Relaxed structures: GeBiSbTe4

Biaxial strain was applied to a sheet of GeBiSbTe4 in its plane. Positive strain is tensile. Only the atoms relaxed in the strained cells.

A sheet of GeBiSbTe4, relaxed in PBE:
7
Lattice="4.3078 0 0 -2.1539 3.7307 0 0 0 24.2855" pbc="T T F"
Te 0 0 6.522
Ge 2.154 1.244 7.913
Te 0 2.487 10.128
Sb 0 0 11.849
Te 2.154 1.244 13.858
Bi 0 2.487 15.986
Te 0 0 17.769

A sheet of GeBiSbTe4, -2% biaxial strain in its plane, relaxed in PBE:
7
Lattice="4.2216 0 0 -2.1108 3.656 0 0 0 24.2855" pbc="T T F"
Te 0 0 6.423
Ge 2.111 1.219 7.847
Te 0 2.437 10.087
Sb 0 0 11.848
Te 2.111 1.219 13.888
Bi 0 2.437 16.055
Te 0 0 17.877

A sheet of GeBiSbTe4, -1% biaxial strain in its plane, relaxed in PBE:
7
Lattice="4.2646 0 0 -2.1323 3.6933 0 0 0 24.2855" pbc="T T F"
Te 0 0 6.473
Ge 2.132 1.231 7.88
Te 0 2.462 10.107
Sb 0 0 11.849
Te 2.132 1.231 13.873
Bi 0 2.462 16.02
Te 0 0 17.823

A sheet of GeBiSbTe4, +1% biaxial strain in its plane, relaxed in PBE:
7
Lattice="4.3508 0 0 -2.1754 3.7679 0 0 0 24.2855" pbc="T T F"
Te 0 0 6.572
Ge 2.175 1.256 7.946
Te 0 2.512 10.149
Sb 0 0 11.85
Te 2.175 1.256 13.842
Bi 0 2.512 15.952
Te 0 0 17.715

A sheet of GeBiSbTe4, +2% biaxial strain in its plane, relaxed in PBE:
7
Lattice="4.3939 0 0 -2.1969 3.8052 0 0 0 24.2855" pbc="T T F"
Te 0 0 6.618
Ge 2.197 1.268 7.975
Te 0 2.537 10.171
Sb 0 0 11.852
Te 2.197 1.268 13.828
Bi 0 2.537 15.919
Te 0 0 17.662
